Rb4CdZnSn2 (C2/m)

The starting structure is a calculated one from the Open Quantum Materials Database.

We optimised the atoms and lattice with plane-wave r2SCAN in our DFT code, keeping the symmetry. For comparison we relaxed it with PBEsol (our DFT code), the machine-learned potential PET-OMAD-S and the hybrid HSE06 (our DFT code).

Computing times, on virtual CPUs of a shared AMD EPYC server
Method | k-points | One run
r2SCAN (our DFT code) | 4×4×4 | 65 s on 1 CPU
r2SCAN (VASP) | 4×4×4 | not given
PBEsol (our DFT code) | 4×4×4 | 43 s on 1 CPU
r2SCAN+rVV10 (our DFT code) | 4×4×4 | 59 s on 2 CPUs
SCAN+rVV10 (VASP) | 4×4×4 | not given
HSE06 (our DFT code) | 2×2×2 | 55 s on 1 CPU
PET-OMAD-S | n/a | under 1 s on 1 CPU
One run is the wall time to compute the 8-atom cell from scratch, at fixed geometry with those k-points, plus any analysis of its bands, orbitals and charges, which differs between methods. Semilocal runs correct the energies, forces and stresses of HSE06 (our DFT code) for a coarse k-mesh, and a single run's time leaves them out.

Monoclinic, C2/m (No. 12), with a = 8.537 Å, b = 11.415 Å, c = 6.696 Å, β = 91.1°
Zn 2c (0, 0, 1/2)
Rb 8j (0.353, 0.1686, 0.250)
Cd 2a (0, 0, 0)
Sn 4i (0.245, 0, 0.737)

Property | r2SCAN | PBEsol | PET-OMAD-S | HSE06
Formation energy (eV/atom) | −0.258 | −0.172 | −0.166 | −0.193
Bulk modulus (GPa) | n/a | 14 | 13 | n/a
Shear modulus (GPa) | n/a | 7 | 8 | n/a

r2SCAN-L in the program VASP has no result, as it failed a test of convergence.

At 0 K, PBEsol finds no imaginary vibration at the zone centre.